Ti4Pt4GeSi3 (I-42m)

The starting structure is that of TiPtSi (F-43m), with 1/4 of the Si replaced by Ge in one ordered arrangement.

How was it computed?
We optimised the atoms and lattice with plane-wave r2SCAN in our DFT code, keeping the symmetry. We then ran the hybrid HSE06 (VASP) on the result.

Computing times, on virtual CPUs of a shared AMD EPYC server
Method | k-points | One run
r2SCAN (our DFT code) | 6×6×6 | 72 s on 1 CPU
SCAN (VASP) | 6×6×6 | not given
OFR2 (VASP) | 6×6×6 | not given
r2SCAN50 (VASP) | 3×3×3 | not given
HSE06 (VASP) | 3×3×3 | not given
One run is the wall time to compute the 12-atom cell from scratch, at fixed geometry with those k-points, plus any analysis of its bands, orbitals and charges, which differs between methods. Semilocal runs correct the energies, forces and stresses of r2SCAN50 (VASP) and HSE06 (VASP) for a coarse k-mesh, and a single run's time leaves them out.

Spin-orbit coupling is left out of the properties listed below, though the crystal holds Pt. For the thermal conductivity, force constants were fitted to randomly displaced supercells, with k-meshes of their own, for the phonons' Boltzmann equation with three-phonon, four-phonon and isotope scattering. The crystal is perfect, ordered and at its 0 K volume, and conduction and scattering by electrons are left out. With r2SCAN or PBEsol, half of about 90 measured crystals came within a fifth and nine in ten within a factor of 2, not counting the softest and most anharmonic, for which no value is given. A random alloy can conduct several times less than an ordered one, and tens of times less if its masses differ widely. A learned potential lacks long-range dipole forces, and is typically 10 to 25% from DFT. The HSE06 k-mesh is coarse, which can put its gap about 0.05 eV off.

Where are the atoms?
data_Ti4Pt4GeSi3
_symmetry_space_group_name_H-M 'I-42m'
_symmetry_Int_Tables_number 121
_cell_length_a 5.887
_cell_length_b 5.887
_cell_length_c 11.774
_cell_angle_alpha 90
_cell_angle_beta 90
_cell_angle_gamma 90
loop_
_atom_site_label
_atom_site_fract_x
_atom_site_fract_y
_atom_site_fract_z
Si1 0 0.5 0.25
Si2 0 0 0
Ti1 0 0.5 0
Ti2 0 0 0.2507
Ge1 0 0 0.5
Pt1 0.2454 0.2454 0.1267

What is known of its stability?
At 0 K, r2SCAN finds no imaginary vibration at the zone centre.

What does the calculation predict?
Property | Method and value
Band gap (eV) | r2SCAN gives 1.08, HSE06 gives 1.68
Formation energy (eV/atom) | r2SCAN gives −1.044
Volume per atom (Å³) | r2SCAN gives 17.00
Mean lattice thermal conductivity at 300 K (W/(m K)) | r2SCAN gives 23.3

In r2SCAN the gap is nearly direct; the valence edge is mainly Ti d; the conduction edge is mainly Ti d. r2SCAN50 typically makes a semiconductor's gap 2.2 eV too wide. The hybrid r2SCAN50 in the program VASP disagrees on the band gap, giving 3.59 eV.